Relaxed structures: Pt2Ni

Superlattices of Pt2Ni and Pt2Co were built with (001) interfaces. Each has n planes of Ni and then n of Co, and n was varied. Each stands free: its atoms and lattice relaxed, so the two kinds of layer share one in-plane lattice. The two pure crystals are given unstrained, in the same structure.

Pt2Ni (I4/mmm), spin-polarized, relaxed in LDA (doubtful):
{"group": "I4/mmm", "cell": {"a": 2.705, "c": 10.847}, "sites": [["Ni", "2a", 0, 0, 0], ["Pt", "4e", 0, 0, 0.343]]}

Pt4CoNi (P4/mmm), 1 + 1 superlattice, spin-polarized, relaxed in LDA (doubtful):
{"group": "P4/mmm", "cell": {"a": 2.689, "c": 11.032}, "sites": [["Co", "1a", 0, 0, 0], ["Ni", "1d", 0.5, 0.5, 0.5], ["Pt", "2g", 0, 0, 0.3439], ["Pt", "2h", 0.5, 0.5, 0.1576]]}

Pt4CoNi (P4/mmm), 1 + 1 superlattice, spin-polarized, relaxed in r2SCAN (doubtful):
{"group": "P4/mmm", "cell": {"a": 2.728, "c": 11.246}, "sites": [["Co", "1a", 0, 0, 0], ["Ni", "1d", 0.5, 0.5, 0.5], ["Pt", "2g", 0, 0, 0.3455], ["Pt", "2h", 0.5, 0.5, 0.1589]]}

Pt4CoNi (P4/nmm), 2 + 2 superlattice, spin-polarized, relaxed in LDA (doubtful):
{"group": "P4/nmm", "origin": 2, "cell": {"a": 2.686, "c": 22.118}, "sites": [["Co", "2c", 0.25, 0.25, 0.1257], ["Ni", "2c", 0.25, 0.25, 0.6241], ["Pt", "2c", 0.25, 0.25, 0.2978], ["Pt", "2c", 0.25, 0.25, 0.454], ["Pt", "2c", 0.25, 0.25, 0.7954], ["Pt", "2c", 0.25, 0.25, 0.953]]}

Pt4CoNi (P4/nmm), 2 + 2 superlattice, spin-polarized, relaxed in r2SCAN (doubtful):
{"group": "P4/nmm", "origin": 2, "cell": {"a": 2.724, "c": 22.531}, "sites": [["Co", "2c", 0.25, 0.25, 0.126], ["Ni", "2c", 0.25, 0.25, 0.6239], ["Pt", "2c", 0.25, 0.25, 0.2987], ["Pt", "2c", 0.25, 0.25, 0.4535], ["Pt", "2c", 0.25, 0.25, 0.7947], ["Pt", "2c", 0.25, 0.25, 0.9531]]}

Pt2Co (I4/mmm), spin-polarized, relaxed in LDA:
{"group": "I4/mmm", "cell": {"a": 2.682, "c": 11.126}, "sites": [["Co", "2a", 0, 0, 0], ["Pt", "4e", 0, 0, 0.3436]]}
